Relaxed structures: WSSe

Sheets with different numbers of (0001) layers were taken from layered WSSe, stacked as in the bulk. Indices refer to the conventional cell of the ordered crystal (P-3m1). Each sheet stands free in vacuum, and its atoms and in-plane lattice relaxed.

A sheet of WSSe (P-3m1), 4 layers, relaxed in PBE+D3(BJ) (GPAW):
12
Lattice="3.2148 0 0 -1.6074 2.7841 0 0 0 34.9997" pbc="T T F"
S 1.607 0.928 6.474
W 0 1.856 8.019
Se 1.607 0.928 9.739
S 0 1.856 12.716
W 1.607 0.928 14.26
Se 0 1.856 15.978
Se 1.607 0.928 19.021
W 0 1.856 20.74
S 1.607 0.928 22.283
Se 0 1.856 25.261
W 1.607 0.928 26.981
S 0 1.856 28.526
